Sc6Ni2Ru3 (Immm)

Sc6Ni2Ru3 was modelled from Sc6Ir5 (Immm) by replacing 60% of the Ir by Ru in an ordered pattern, then replacing Ir by Ni.

How was it computed?
The DFT code relaxed the cell in r2SCAN, with the DFT code's soft PAW datasets, plane waves to 500 eV, Gaussian smearing of 0.1 eV. A copy was also relaxed with PBEsol and the machine-learned potential SevenNet-l3i5.

Computing times, on virtual CPUs of a shared AMD EPYC server
Method | k-points | One run
r2SCAN | 7×7×7 | 99 s on 1 CPU
PBEsol | 7×7×7 | 64 s on 1 CPU
r2SCAN (second run) | 7×7×7 | 55 s on 1 CPU
SevenNet-l3i5 | n/a | under 1 s on 1 CPU
One run is the wall time to compute the 11-atom cell from scratch, at fixed geometry with those k-points, plus any analysis of its bands, orbitals and charges, which differs between methods.

The properties listed below are for a state with no moment on Ni. The density of states is a broadened average over interpolated bands, and can be 20% or more from the value at the Fermi level itself.

Where are the atoms?
{"space_group": "Immm (No. 71)", "abc_angstrom": [4.509, 6.249, 13.495], "angles": [90, 90, 90], "sites": [["Sc", "4g", 0, 0.2537, 0], ["Sc", "8l", 0, 0.2477, 0.3346], ["Ru", "2b", 0.5, 0, 0], ["Ni", "4i", 0, 0, 0.1638], ["Ru", "4j", 0, 0.5, 0.1714]]}

What does the calculation predict?
Formation energy (eV/atom): r2SCAN gives −0.518, PBEsol gives −0.472, SevenNet-l3i5 gives −0.512
Volume per atom (Å³): r2SCAN gives 17.28, PBEsol gives 16.86, SevenNet-l3i5 gives 17.83
Bulk modulus (GPa): r2SCAN gives 119, PBEsol gives 123, SevenNet-l3i5 gives 96
Density of states within 0.4 eV of E_F (states/eV per atom): r2SCAN gives 0.51, PBEsol gives 0.54
Shear modulus (GPa): r2SCAN gives 46, PBEsol gives 47, SevenNet-l3i5 gives 20
Debye temperature from elasticity (K): r2SCAN gives 358, PBEsol gives 359, SevenNet-l3i5 gives 236

It has no band gap in r2SCAN.

What is known of its stability?
At 0 K, PBEsol finds no imaginary vibration at the zone centre, though SevenNet-l3i5 finds a vibration that is very soft or unstable.